Relaxed structures from a DFT study of β-Ga2O3 (C2/m) with B on 8.33% of the Ga sites (3.2×10²¹ cm⁻³); periodic array of neutral dopants, site beside 4 O, at the undoped r2SCAN lattice

They can include metastable forms, forms that only their symmetry keeps from distorting, and reference structures, such as a clean host or a free molecule. Many lattices were held, and may come from another functional.

A doped cell (1 B, 11 Ga and 18 O atoms), relaxed in r2SCAN on the undoped crystal's lattice:
30
Lattice="-1.3886 0 5.6408 6.1282 4.5596 0.0024 -6.1282 4.5596 -0.0024" pbc="T T T"
O 2.181 3.04 0.184
O -4.116 4.581 0.366
O 2.012 6.058 0.368
Ga -2.216 1.557 1.035
Ga -2.216 4.523 1.035
Ga -2.197 7.599 0.998
O -0.258 7.599 1.368
O -0.204 1.811 1.479
O -0.204 4.268 1.479
Ga -5.449 4.656 1.667
Ga 0.679 5.983 1.67
B 0.275 3.04 2.008
O -2.597 3.04 2.237
O 3.686 4.589 2.168
O -2.442 6.05 2.166
O 1.01 3.04 3.169
O -4.999 4.589 3.444
O 1.129 6.05 3.447
Ga -2.102 3.04 4.019
Ga 4.08 4.579 3.955
Ga -2.048 6.06 3.953
O -1.092 1.538 4.301
O -1.092 4.541 4.301
O -1.099 7.599 4.255
Ga 0.818 1.549 4.618
Ga 0.818 4.531 4.618
Ga 0.781 7.599 4.589
O -3.47 3.04 5.294
O 2.77 4.634 5.262
O -3.359 6.005 5.26
